Trigonal ZrVS4 from first principles

The starting structure is that of ZrS2 (P-3m1), with 1/2 of the Zr replaced by V in one ordered arrangement.

Structure relaxed by PBE+D3(BJ) in our DFT code. Also run on that structure: LDA (VASP).

Computing times, on virtual CPUs of a shared Intel Xeon (Granite Rapids) server
Method | k-points | One run
PBE+D3(BJ) (our DFT code) | 13×13×4 | 2.8 min on 1 CPU
r2SCAN (our DFT code) | 13×13×4 | 2.4 min on 1 CPU
HSE06 (our DFT code) | 7×7×2 | 4.8 min on 2 CPUs
One run is the wall time to compute the 6-atom cell from scratch, at fixed geometry with those k-points, plus any analysis of its bands, orbitals and charges, which differs between methods.

A machine-learned potential finds that this structure, once disturbed, distorts and gains at least 6 meV per atom. The density of states is a broadened average over interpolated bands, and can be 20% or more from the value at the Fermi level itself. The orbitals' densities at the program's own Fermi level add up to more than the PBE+D3(BJ) density of states. Two such values in three are over 10% too low, and some by half. The formation energy's elemental references include the S8 molecule. Bulk ZrVS4 was computed with parallel spins. At its relaxed geometry under PBE+D3(BJ), the lower of two antiparallel starts ends within 15 meV per magnetic atom, so the true order is left open.

The crystal is trigonal (P-3m1). Its primitive cell in POSCAR format:
ZrVS4
1.0
-1.7239 2.9859 0
-1.7239 -2.9859 0
0 0 11.0964
S V Zr
4 1 1
Direct
0.6667 0.3333 0.3792
0.3333 0.6667 0.1395
0.6667 0.3333 0.8605
0.3333 0.6667 0.6208
0 0 0.5
0 0 0

Formation energy (eV/atom): PBE+D3(BJ) gives −1.245
Spin moment per atom (μB): PBE+D3(BJ) gives 0.17, LDA gives 0.17
Volume per atom (Å³): PBE+D3(BJ) gives 19.04
Density of states at E_F (states/eV per atom): PBE+D3(BJ) gives 0.28, LDA gives 0.35

It has no band gap in PBE+D3(BJ), and the states at the Fermi level are mainly V d.